KLaFeCl6 (P312)

KLaFeCl6 was derived from KYCoCl6 (P312) by replacing Co by Fe, then replacing Y by La.

Method
We optimised the atoms and lattice with plane-wave r2SCAN in VASP, keeping the symmetry. For comparison we relaxed it with PBEsol (VASP) and the machine-learned potential SevenNet-l3i5.

Computing times, on virtual CPUs of a shared Intel Xeon server
Method | k-points | One run
r2SCAN (VASP) | 6×6×5 | not given
r2SCAN (GPAW) | 6×6×5 | 8 min on 8 CPUs
PBEsol (VASP) | 6×6×5 | not given
HSE06 (VASP) | 3×3×3 | not given
SevenNet-l3i5 | n/a | under 1 s on 1 CPU
PBEsol+DMFT (w2dynamics) | 6×6×6 | not given
One run is the wall time to compute the 9-atom cell from scratch, at fixed geometry with those k-points, plus any analysis of its bands, orbitals and charges, which differs between methods. DMFT's k-points and times are for primitive cells, which can have fewer atoms, and one run covers its bands and all the iterations of its loop.

r2SCAN often misses the gap of magnetic compounds like this one. The spins were started parallel, and another order may lie lower.

Structure
Trigonal, P312 (No. 149), with a = 6.864 Å, c = 6.749 Å
Cl 6l (0.3790, 0.0336, 0.283)
K 1a (0, 0, 0)
Fe 1f (2/3, 1/3, 1/2)
La 1d (1/3, 2/3, 1/2)

K has 6 Cl at 3.14 Å; La has 6 Cl at 2.79 Å; Fe has 6 Cl at 2.49 Å.

Stability
At 0 K, SevenNet-l3i5 finds a vibration that is very soft or unstable.

Properties
Method | Formation energy (eV/atom) | Spin moment per atom (μB) | Volume per atom (Å³) | Bulk modulus (GPa)
r2SCAN | −2.027 | 0.44 | 30.60 | n/a
PBEsol | −1.722 | 0.44 | 29.93 | n/a
SevenNet-l3i5 | −1.767 | n/a | 31.44 | 15

It has no band gap in r2SCAN. Dynamical mean-field theory (PBEsol+DMFT in w2dynamics; U = 7.2 eV and J = 0.82 eV on Fe d; a static U of 4 eV on Cl p; no 4f states) describes the paramagnet at 600 K. Such results depend on U and J, and a gap is typically 0.6 eV off. The paramagnet is an insulator, whose states are 92% Fe d just below the gap and 0% just above. It has a gap of about 2.8 eV and unscreened d moments of up to 3.9 μB.